Relaxed structures: LaZrNO2

In LaZrNO2, one N atom in 8 was replaced by C, P or S. All runs used one cell of 40 atoms, in which the atoms and the lattice relaxed.

LaZrNO2 (Pnma), relaxed in r2SCAN:
{"group": "Pnma", "cell": {"a": 5.778, "b": 8.491, "c": 5.742}, "sites": [["La", "4c", 0.0314, 0.25, 0.4888], ["N", "4c", 0.0257, 0.75, 0.9267], ["O", "8d", 0.1828, 0.5325, 0.3174], ["Zr", "4a", 0, 0, 0]]}

LaZrNO2 (Pnma), relaxed in PBEsol:
{"group": "Pnma", "cell": {"a": 5.73, "b": 8.443, "c": 5.701}, "sites": [["La", "4c", 0.0318, 0.25, 0.4889], ["N", "4c", 0.0262, 0.75, 0.9266], ["O", "8d", 0.1803, 0.5322, 0.3198], ["Zr", "4a", 0, 0, 0]]}

LaZrNO2 (Pnma), relaxed in r2SCAN+D3(BJ):
{"group": "Pnma", "cell": {"a": 5.756, "b": 8.472, "c": 5.724}, "sites": [["La", "4c", 0.0311, 0.25, 0.4893], ["N", "4c", 0.0251, 0.75, 0.927], ["O", "8d", 0.1824, 0.5324, 0.3178], ["Zr", "4a", 0, 0, 0]]}

C substituting for N in LaZrNO2 (Pnma), 1 in 8, spin-polarized, relaxed in r2SCAN:
40
Lattice="-5.7669 0 -5.7425 5.7669 0 -5.7425 0 -8.5309 0" pbc="T T T"
N -0.207 -6.398 -11.129
O 1.024 -4.038 -9.635
O 1.024 -0.227 -9.635
La 0.114 -6.398 -8.735
Zr 2.882 -4.235 -8.607
La -0.195 -2.133 -8.597
Zr 2.882 -0.03 -8.607
N 2.97 -2.133 -8.26
N -2.749 -2.133 -8.199
O -1.079 -8.224 -7.544
O -1.079 -4.573 -7.544
O -3.932 -8.249 -6.783
O -3.932 -4.547 -6.783
O 1.871 -8.335 -6.744
O 1.871 -4.462 -6.744
N 0.12 -2.133 -6.193
La -2.646 -6.398 -5.754
La -3.025 -2.133 -5.815
La 2.666 -2.133 -5.764
La 2.986 -6.398 -5.693
Zr -0.001 -4.252 -5.749
Zr -0.001 -0.014 -5.749
N -0.09 -6.398 -5.338
O -1.825 -3.987 -4.704
O 3.957 -3.961 -4.666
O -1.825 -0.278 -4.704
O 3.957 -0.305 -4.666
O 1.07 -3.955 -3.939
O 1.07 -0.311 -3.939
N 2.732 -6.398 -3.287
C -2.924 -6.398 -3.201
Zr 2.867 -8.528 -2.872
La 0.096 -6.398 -2.916
Zr 2.867 -4.269 -2.872
La -0.146 -2.133 -2.774
O -1.015 -8.366 -1.848
O -1.015 -4.43 -1.848
N 0.19 -2.133 -0.378
Zr 0 -4.26 0
Zr 0 -0.005 0

C substituting for N in LaZrNO2 (Pnma), 1 in 8, spin-polarized, relaxed in PBEsol:
40
Lattice="-5.7196 0 -5.7026 5.7181 0 -5.701 0 -8.4816 0" pbc="T T T"
N -0.215 -6.361 -11.051
O 0.997 -4.027 -9.548
O 0.997 -0.214 -9.548
La 0.119 -6.361 -8.678
Zr 2.858 -4.213 -8.545
La -0.199 -2.12 -8.547
Zr 2.858 -0.027 -8.545
N 2.942 -2.12 -8.203
N -2.725 -2.12 -8.137
O -1.064 -8.167 -7.5
O -1.064 -4.556 -7.5
O 1.87 -8.292 -6.679
O -3.886 -8.202 -6.721
O -3.886 -4.521 -6.721
O 1.87 -4.43 -6.679
N 0.114 -2.12 -6.161
La -2.995 -2.12 -5.774
La -2.615 -6.361 -5.716
La 2.955 -6.361 -5.658
Zr -5.718 -4.236 -5.703
Zr -0.002 -4.227 -5.711
La 2.637 -2.12 -5.723
Zr -5.718 -0.004 -5.703
Zr -0.002 -0.014 -5.711
N -0.086 -6.361 -5.296
O -1.824 -3.969 -4.684
O -1.824 -0.271 -4.684
O 3.915 -3.932 -4.641
O 3.915 -0.309 -4.641
O 1.049 -3.925 -3.902
O 1.049 -0.316 -3.902
N 2.694 -6.361 -3.269
C -2.893 -6.361 -3.175
Zr 2.841 -8.478 -2.851
La 0.096 -6.361 -2.892
Zr 2.841 -4.244 -2.851
La -0.148 -2.12 -2.752
O -0.99 -8.324 -1.85
O -0.99 -4.398 -1.85
N 0.198 -2.12 -0.371

C substituting for N in LaZrNO2 (Pnma), 1 in 8, spin-polarized, relaxed in r2SCAN+D3(BJ):
40
Lattice="-5.747 0 -5.7247 5.7465 0 -5.7242 0 -8.5123 0" pbc="T T T"
N -0.204 -6.384 -11.1
O 1.017 -4.031 -9.602
O 1.017 -0.225 -9.602
La 0.11 -6.384 -8.707
Zr 2.871 -4.227 -8.58
La -0.194 -2.128 -8.571
Zr 2.871 -0.029 -8.58
N -2.745 -2.128 -8.177
N 2.955 -2.128 -8.238
O -1.072 -8.21 -7.524
O -1.072 -4.559 -7.524
O -3.915 -8.232 -6.759
O -3.915 -4.537 -6.759
O 1.867 -8.319 -6.719
O 1.867 -4.449 -6.719
N 0.117 -2.128 -6.168
La -3.013 -2.128 -5.794
La -2.639 -6.384 -5.734
La 2.976 -6.384 -5.679
Zr 0 -4.244 -5.731
La 2.66 -2.128 -5.745
Zr 0 -0.012 -5.731
N -0.088 -6.384 -5.324
O -1.822 -3.98 -4.692
O 3.941 -3.953 -4.654
O -1.822 -0.276 -4.692
O 3.941 -0.303 -4.654
O 1.062 -3.951 -3.921
O 1.062 -0.305 -3.921
N 2.729 -6.384 -3.274
C -2.912 -6.384 -3.186
Zr 2.857 -8.509 -2.863
La 0.097 -6.384 -2.902
Zr 2.857 -4.259 -2.863
La -0.146 -2.128 -2.772
O -1.01 -8.349 -1.845
O -1.01 -4.42 -1.845
N 0.187 -2.128 -0.377
Zr 0.001 -4.251 -0.001
Zr 0.001 -0.005 -0.001

P substituting for N in LaZrNO2 (Pnma), 1 in 8, relaxed in r2SCAN:
40
Lattice="-5.7914 0 -5.76 5.7602 0 -5.7286 0 -8.72 0" pbc="T T T"
N -0.245 -6.54 -11.181
O 1.042 -3.966 -9.645
O 1.042 -0.394 -9.645
La -0.106 -6.54 -8.816
La -0.325 -2.18 -8.66
Zr 2.817 -4.1 -8.581
Zr 2.817 -0.26 -8.581
N -2.83 -2.18 -8.278
N 3.109 -2.18 -7.977
O -1.143 -8.401 -7.526
O -1.143 -4.679 -7.526
O -3.908 -8.486 -6.765
O -3.908 -4.594 -6.765
O 1.884 -8.588 -6.678
O 1.884 -4.492 -6.678
N 0.105 -2.18 -6.248
La -2.646 -6.54 -6.017
La -3.078 -2.18 -5.88
La 2.9 -6.54 -5.753
Zr -0.029 -4.303 -5.769
Zr -0.029 -0.057 -5.769
La 2.636 -2.18 -5.655
N -0.136 -6.54 -5.382
O 4.013 -4.055 -4.594
O -1.756 -3.861 -4.609
O -1.756 -0.499 -4.609
O 4.013 -0.305 -4.594
O 1.081 -4.06 -3.963
O 1.081 -0.3 -3.963
P -2.933 -6.54 -3.194
N 2.761 -6.54 -3.209
La 0.019 -6.54 -2.948
Zr 2.823 -4.358 -2.89
Zr 2.823 -0.002 -2.89
La -0.162 -2.18 -2.815
O -0.965 -8.584 -1.859
O -0.965 -4.496 -1.859
N 0.186 -2.18 -0.385
Zr -0.007 -4.33 -0.05
Zr -0.007 -0.03 -0.05

P substituting for N in LaZrNO2 (Pnma), 1 in 8, relaxed in HSE06:
40
Lattice="-5.7656 0 -5.7403 5.7363 0 -5.7108 0 -8.6995 0" pbc="T T T"
N -0.242 -6.525 -11.151
O 1.039 -3.956 -9.612
O 1.039 -0.394 -9.612
La -0.111 -6.525 -8.791
Zr 2.81 -4.088 -8.552
La -0.317 -2.175 -8.631
Zr 2.81 -0.262 -8.552
N -2.814 -2.175 -8.251
N 3.094 -2.175 -7.957
O -1.137 -8.378 -7.5
O -1.137 -4.671 -7.5
O 1.876 -8.572 -6.654
O -3.887 -8.465 -6.743
O -3.887 -4.584 -6.743
O 1.876 -4.478 -6.654
N 0.102 -2.175 -6.224
La -2.639 -6.525 -5.997
La -3.059 -2.175 -5.864
La 2.871 -6.525 -5.735
Zr -0.029 -4.293 -5.747
Zr -0.029 -0.057 -5.747
La 2.624 -2.175 -5.64
N -0.128 -6.525 -5.365
O 3.999 -4.044 -4.579
O -1.752 -3.853 -4.596
O -1.752 -0.497 -4.596
O 3.999 -0.306 -4.579
O 1.077 -4.047 -3.953
O 1.077 -0.303 -3.953
P -2.924 -6.525 -3.178
N 2.749 -6.525 -3.196
La 0.016 -6.525 -2.936
Zr 2.813 -4.346 -2.881
Zr 2.813 -0.003 -2.881
La -0.156 -2.175 -2.798
O -0.955 -8.569 -1.856
O -0.955 -4.48 -1.856
N 0.187 -2.175 -0.383
Zr -0.006 -4.319 -0.049
Zr -0.006 -0.031 -0.049

S substituting for N in LaZrNO2 (Pnma), 1 in 8, relaxed in r2SCAN:
40
Lattice="-5.7597 0 -5.7591 5.7402 0 -5.7393 0 -8.7105 0" pbc="T T T"
N -0.193 -6.533 -11.163
O 1.025 -4.041 -9.629
O 1.025 -0.315 -9.629
La -0.034 -6.533 -8.795
Zr 2.835 -4.107 -8.566
La -0.243 -2.178 -8.604
Zr 2.835 -0.248 -8.566
N -2.789 -2.178 -8.321
N 3.007 -2.178 -8.016
O -1.118 -8.396 -7.541
O -1.118 -4.669 -7.541
O -3.886 -8.492 -6.774
O -3.886 -4.574 -6.774
O 1.856 -8.489 -6.726
O 1.856 -4.577 -6.726
N 0.138 -2.178 -6.211
La -2.636 -6.533 -6.094
La -3.047 -2.178 -5.898
Zr -0.025 -4.325 -5.755
Zr -0.025 -0.03 -5.755
La 2.982 -6.533 -5.69
La 2.623 -2.178 -5.637
N -0.176 -6.533 -5.364
O 3.945 -4.109 -4.668
O 3.945 -0.246 -4.668
O -1.774 -3.882 -4.62
O -1.774 -0.473 -4.62
O 1.055 -4.077 -3.944
O 1.055 -0.279 -3.944
S -2.886 -6.533 -3.279
N 2.75 -6.533 -3.195
La 0.105 -6.533 -2.975
Zr 2.837 -4.338 -2.901
Zr 2.837 -0.017 -2.901
La -0.147 -2.178 -2.808
O -1.001 -8.538 -1.86
O -1.001 -4.527 -1.86
N 0.17 -2.178 -0.374
Zr 0.002 -4.332 -0.03
Zr 0.002 -0.023 -0.03

S substituting for N in LaZrNO2 (Pnma), 1 in 8, relaxed in PBEsol:
40
Lattice="-5.7157 0 -5.7198 5.6915 0 -5.6952 0 -8.6518 0" pbc="T T T"
N -0.185 -6.489 -11.089
O 0.996 -4.028 -9.542
O 0.996 -0.298 -9.542
La -0.019 -6.489 -8.726
Zr 2.805 -4.081 -8.5
La -0.247 -2.163 -8.543
Zr 2.805 -0.245 -8.5
N -2.762 -2.163 -8.271
N 2.99 -2.163 -7.931
O -1.104 -8.333 -7.499
O -1.104 -4.644 -7.499
O -3.839 -8.446 -6.71
O 1.847 -8.421 -6.666
O 1.847 -4.556 -6.666
O -3.839 -4.532 -6.71
N 0.135 -2.163 -6.174
La -2.621 -6.489 -6.058
La -3.025 -2.163 -5.868
Zr -0.03 -4.3 -5.714
Zr -0.03 -0.026 -5.714
La 2.966 -6.489 -5.645
La 2.594 -2.163 -5.583
N -0.19 -6.489 -5.324
O 3.894 -4.093 -4.652
O 3.894 -0.233 -4.652
O -1.768 -3.844 -4.589
O -1.768 -0.482 -4.589
O 1.032 -4.048 -3.907
O 1.032 -0.278 -3.907
S -2.848 -6.489 -3.262
N 2.718 -6.489 -3.168
La 0.098 -6.489 -2.952
Zr 2.811 -4.312 -2.881
Zr 2.811 -0.014 -2.881
La -0.158 -2.163 -2.793
O -0.982 -8.478 -1.861
O -0.982 -4.499 -1.861
N 0.173 -2.163 -0.367
Zr 0.003 -4.305 -0.031
Zr 0.003 -0.021 -0.031

S substituting for N in LaZrNO2 (Pnma), 1 in 8, relaxed in r2SCAN+D3(BJ):
40
Lattice="-5.7388 0 -5.7414 5.7179 0 -5.7202 0 -8.6901 0" pbc="T T T"
N -0.179 -6.518 -11.134
O 1.015 -4.035 -9.595
O 1.015 -0.31 -9.595
La -0.035 -6.518 -8.76
La -0.239 -2.173 -8.57
Zr 2.823 -4.099 -8.539
Zr 2.823 -0.246 -8.539
N -2.784 -2.173 -8.303
N 2.991 -2.173 -7.99
O -1.108 -8.386 -7.524
O -1.108 -4.649 -7.524
O -3.867 -8.476 -6.75
O -3.867 -4.559 -6.75
O 1.85 -8.467 -6.702
O 1.85 -4.568 -6.702
N 0.135 -2.173 -6.181
La -2.637 -6.518 -6.067
La -3.034 -2.173 -5.88
La 2.977 -6.518 -5.676
Zr -0.025 -4.319 -5.736
Zr -0.025 -0.026 -5.736
La 2.618 -2.173 -5.617
N -0.181 -6.518 -5.352
O 3.922 -4.107 -4.662
O 3.922 -0.238 -4.662
O -1.775 -3.879 -4.611
O -1.775 -0.466 -4.611
O 1.044 -4.077 -3.925
O 1.044 -0.268 -3.925
S -2.874 -6.518 -3.262
N 2.749 -6.518 -3.179
La 0.106 -6.518 -2.962
Zr 2.827 -4.329 -2.892
Zr 2.827 -0.016 -2.892
La -0.144 -2.173 -2.804
O -0.996 -8.516 -1.856
O -0.996 -4.519 -1.856
N 0.165 -2.173 -0.371
Zr 0.003 -4.322 -0.029
Zr 0.003 -0.023 -0.029

S substituting for N in LaZrNO2 (Pnma), 1 in 8, relaxed in HSE06:
40
Lattice="-5.7333 0 -5.7413 5.714 0 -5.7216 0 -8.6869 0" pbc="T T T"
N -0.176 -6.515 -11.122
O 1.022 -4.02 -9.596
O 1.022 -0.324 -9.596
La -0.045 -6.515 -8.752
Zr 2.823 -4.092 -8.538
La -0.237 -2.172 -8.549
Zr 2.823 -0.251 -8.538
N -2.778 -2.172 -8.317
N 3.009 -2.172 -7.989
O -1.107 -8.396 -7.522
O -1.107 -4.635 -7.522
O -3.863 -8.484 -6.748
O 1.844 -8.46 -6.713
O 1.844 -4.571 -6.713
O -3.863 -4.546 -6.748
N 0.155 -2.172 -6.17
La -2.653 -6.515 -6.083
La -3.041 -2.172 -5.889
La 2.988 -6.515 -5.667
Zr -0.023 -4.316 -5.735
Zr -0.023 -0.028 -5.735
La 2.635 -2.172 -5.618
N -0.201 -6.515 -5.362
O 3.916 -4.117 -4.668
O 3.916 -0.226 -4.668
O -1.763 -3.858 -4.596
O -1.763 -0.486 -4.596
O 1.043 -4.09 -3.926
O 1.043 -0.254 -3.926
S -2.88 -6.515 -3.277
N 2.75 -6.515 -3.163
La 0.098 -6.515 -2.986
Zr 2.825 -4.327 -2.893
Zr 2.825 -0.016 -2.893
La -0.14 -2.172 -2.817
O -0.997 -8.507 -1.854
O -0.997 -4.524 -1.854
N 0.159 -2.172 -0.375
Zr 0.001 -4.317 -0.029
Zr 0.001 -0.026 -0.029
